Trigonal Cs2TeN2 from first principles

The starting structure is a calculated one from the Alexandria database (agm005830839).

Method
r2SCAN: meta-GGA DFT (VASP), gave the structure
HSE06: hybrid DFT (VASP), relaxed for itself
PBEsol: plane-wave DFT (Quantum ESPRESSO), relaxed for itself
PET-MAD-S 1.6+D3(BJ): machine-learned potential, relaxed for itself

Computing times, on virtual CPUs of a shared AMD EPYC server
Method | k-points | One run
r2SCAN (VASP) | 5×5×5 | not given
PBEsol (Quantum ESPRESSO) | 5×5×5 | 1.9 min on 1 CPU
MS2 (GPAW) | 5×5×5 | not given
HSE06 (VASP) | 3×3×3 | not given
DD-r2SCANH (VASP) | 3×3×3 | not given
PET-MAD-S 1.6+D3(BJ) | n/a | under 1 s on 1 CPU
One run is the wall time to compute the 5-atom cell from scratch, at fixed geometry with those k-points, plus any analysis of its bands, orbitals and charges, which differs between methods. One run of DD-r2SCANH (VASP) leaves out the run for its permittivity. Semilocal runs correct the energies, forces and stresses of HSE06 (VASP) for a coarse k-mesh, and a single run's time leaves them out.

Spin-orbit coupling is left out of the properties listed below, though the crystal holds Te. The HSE06 k-mesh is coarse, which can put its gap about 0.05 eV off.

Properties
Property | r2SCAN | HSE06 | PBEsol | PET-MAD-S 1.6+D3(BJ)
Band gap (eV) | 1.47 | 2.30 | 1.25 | n/a
Formation energy (eV/atom) | −0.773 | −0.677 | −0.641 | −0.808
Volume per atom (Å³) | 36.24 | 37.25 | 34.14 | 35.45
Mean static permittivity | n/a | n/a | 8.9 | n/a
Bulk modulus (GPa) | n/a | n/a | 12 | 13
Harmonic-mean electron mass (m_e) | 1.241 | n/a | 1.073 | n/a
Harmonic-mean hole mass (m_e) | 1.65 | n/a | 1.35 | n/a

In r2SCAN the gap is indirect; the valence edge is mainly Te p; the conduction edge is mainly N p. BEEF-vdW in the program VASP disagrees on the harmonic-mean electron mass, giving 1.578 m_e.

Stability
At 0 K, r2SCAN finds no imaginary vibration at the zone centre.

Structure
The crystal is trigonal (R-3m). Its primitive cell in extended XYZ format, in Å:
5
Lattice="3.1589 1.8238 5.242 -3.1589 1.8238 5.242 0 -3.6476 5.242" pbc="T T T"
N 0 0 7.306
N 0 0 8.42
Te 0 0 0
Cs 0 0 3.92
Cs 0 0 11.806

Cs has 1 N at 3.39 and 4 Te at 3.88 to 3.92 Å.